Orthorhombic LiFeBr4 from first principles

This crystal was modelled from LiFeF4 (Cmmm) by replacing F by Br.

Method
Structure relaxed by HSE06 in our DFT code. Also run on that structure: rSCAN (GPAW). Relaxed separately: r2SCAN (our DFT code).

Computing times, on virtual CPUs of a shared AMD EPYC server
Method | k-points | One run
HSE06 (our DFT code) | 3×3×3 | 78 s on 2 CPUs
r2SCAN (our DFT code) | 5×5×5 | 2.4 min on 1 CPU
rSCAN (GPAW) | 5×5×5 | not given
PBE0 (our DFT code) | 3×3×3 | 56 s on 2 CPUs
One run is the wall time to compute the 12-atom cell from scratch, at fixed geometry with those k-points, plus any analysis of its bands, orbitals and charges, which differs between methods. Semilocal runs correct the energies, forces and stresses of HSE06 (our DFT code) and PBE0 (our DFT code) for a coarse k-mesh, and a single run's time leaves them out.

A machine-learned potential finds that this structure, once disturbed, distorts and gains at least 78 meV per atom. The formation energy's elemental references include the Br2 molecule. Bulk LiFeBr4 was computed with one antiparallel order, which can lower its symmetry. At its relaxed geometry under PBEsol, the parallel order ends about 100 meV per magnetic atom higher, and no other order was tried.

Structure
data_LiFeBr4
_symmetry_space_group_name_H-M 'Cmmm'
_symmetry_Int_Tables_number 65
_cell_length_a 8.52
_cell_length_b 10.257
_cell_length_c 3.792
_cell_angle_alpha 90
_cell_angle_beta 90
_cell_angle_gamma 90
loop_
_atom_site_label
_atom_site_fract_x
_atom_site_fract_y
_atom_site_fract_z
Li1 0 0 0
Br1 0.2043 0 0.5
Br2 0 0.33 0
Fe1 0 0.5 0.5

Li has 4 Br at 2.57 Å; Fe has 6 Br at 2.52 to 2.58 Å.

Stability
At 0 K, HSE06 finds it unstable, with imaginary vibration at the zone centre (down to 72i cm⁻¹).

Properties
Property | Method and value
Band gap (eV) | HSE06 gives 2.14, r2SCAN gives 0.78, rSCAN gives 0.86
Formation energy (eV/atom) | HSE06 gives −1.082, r2SCAN gives −1.107
Volume per atom (Å³) | HSE06 gives 27.61, r2SCAN gives 25.88
Harmonic-mean hole mass (m_e) | r2SCAN gives 1.26

LDA in the program VASP disagrees on the band gap, giving 0.00 eV. PBEsol in our DFT code disagrees on the band gap, giving 0.00 eV. PBEsol+DMFT in the program w2dynamics has no result, as it moved more charge than its fixed density allows.